Relaxed structures: NbPI

Biaxial strain was applied to NbPI in the (0001) plane. Positive strain is tensile. Indices refer to the conventional cell of the ordered crystal (P-6m2). The atoms and the rest of the lattice relaxed, so that the only stress is the imposed one.

NbPI (P-6m2), +0.5% biaxial strain in the (0001) plane, relaxed in PBE+D3(BJ) (GPAW):
{"group": "P-6m2", "cell": {"a": 3.564, "c": 11.772}, "sites": [["I", "2i", "2/3", "1/3", 0.1634], ["Nb", "1c", "1/3", "2/3", 0], ["Nb", "1d", "1/3", "2/3", 0.5], ["P", "2g", 0, 0, 0.3798]]}

NbPI (P-6m2), +1% biaxial strain in the (0001) plane, relaxed in PBE+D3(BJ) (GPAW):
{"group": "P-6m2", "cell": {"a": 3.582, "c": 11.728}, "sites": [["I", "2i", "2/3", "1/3", 0.1636], ["Nb", "1c", "1/3", "2/3", 0], ["Nb", "1d", "1/3", "2/3", 0.5], ["P", "2g", 0, 0, 0.3814]]}

NbPI (P-6m2), +1.5% biaxial strain in the (0001) plane, relaxed in PBE+D3(BJ) (GPAW):
{"group": "P-6m2", "cell": {"a": 3.6, "c": 11.684}, "sites": [["I", "2i", "2/3", "1/3", 0.1638], ["Nb", "1c", "1/3", "2/3", 0], ["Nb", "1d", "1/3", "2/3", 0.5], ["P", "2g", 0, 0, 0.3834]]}

NbPI (P-6m2), +1.5% biaxial strain in the (0001) plane, other dimensions held, relaxed in PBE+D3(BJ) (GPAW):
{"group": "P-6m2", "cell": {"a": 3.6, "c": 11.813}, "sites": [["I", "2i", "2/3", "1/3", 0.1627], ["Nb", "1c", "1/3", "2/3", 0], ["Nb", "1d", "1/3", "2/3", 0.5], ["P", "2g", 0, 0, 0.384]]}
